Computed properties of Nb2CrMoN2 (P4mm)

This crystal was built from NbCrN (P4/nmm) by making a 1 + 1 superlattice of Cr and Mo (100) planes.

Structure relaxed by r2SCAN in the program VASP. Also run on that structure: the hybrid HSE06 (VASP). Relaxed separately: PBEsol (Quantum ESPRESSO) and the machine-learned potential PET-OMat-S.

Computing times, on virtual CPUs of a shared Intel Xeon server
Method | k-points | One run
r2SCAN (VASP) | 13×13×6 | not given
r2SCAN (GPAW) | 13×13×6 | 4.7 min on 8 CPUs
PBEsol (Quantum ESPRESSO) | 13×13×6 | not given
OFR2 (VASP) | 13×13×6 | not given
TPSS (VASP) | 13×13×6 | not given
HSE06 (VASP) | 12×12×6 | not given
PET-OMat-S | n/a | under 1 s on 1 CPU
PBEsol+DMFT (w2dynamics) | 16×16×6 | not given
One run is the wall time to compute the 6-atom cell from scratch, at fixed geometry with those k-points, plus any analysis of its bands, orbitals and charges, which differs between methods. HSE06 (VASP) takes its exact exchange from every second k-point along each axis. DMFT's k-points and times are for primitive cells, which can have fewer atoms, and one run covers its bands and all the iterations of its loop.

The properties listed below are for a state with no moment on Cr. HSE06 tends to make a metal's bands too wide and its moments too large, so a GGA is often nearer to measurement. The density of states is a broadened average over interpolated bands, and can be 20% or more from the value at the Fermi level itself.

The crystal is tetragonal (P4mm). Its primitive cell in extended XYZ format, in Å:
6
Lattice="-3.0469 0 0 0 0 -3.0469 0 -7.595 0" pbc="T T T"
N 0 -2.814 -1.523
N -1.523 -4.822 0
Mo 0 -0.642 -1.523
Cr -1.523 -6.857 0
Nb 0 -5.12 -1.523
Nb -1.523 -2.53 0

At 0 K, PET-OMat-S finds no imaginary vibration in a supercell of 24 atoms.

Property | Method and value
Formation energy (eV/atom) | r2SCAN gives −0.881, PBEsol gives −0.930, PET-OMat-S gives −0.699
Volume per atom (Å³) | r2SCAN gives 11.75, PBEsol gives 11.51, PET-OMat-S gives 12.00
Bulk modulus (GPa) | PET-OMat-S gives 273
Density of states within 0.4 eV of E_F (states/eV per atom) | r2SCAN gives 0.33, HSE06 gives 0.27, PBEsol gives 0.34

It has no band gap in r2SCAN, and the states at the Fermi level are mainly Nb d and Cr d. It has none in HSE06 either. Dynamical mean-field theory (PBEsol+DMFT in w2dynamics; U = 5.7 eV and J = 0.7 eV on Cr d; U = 3.7 eV and J = 0.53 eV on Mo d; U = 3.1 eV and J = 0.48 eV on Nb d; a static U of 6 eV on N p) describes the paramagnet at 600 K. Such results depend on U and J, and some true Mott insulators stay metals. The paramagnet is a Fermi liquid. It has a mass enhancement of 1.2 and no large unscreened d moment.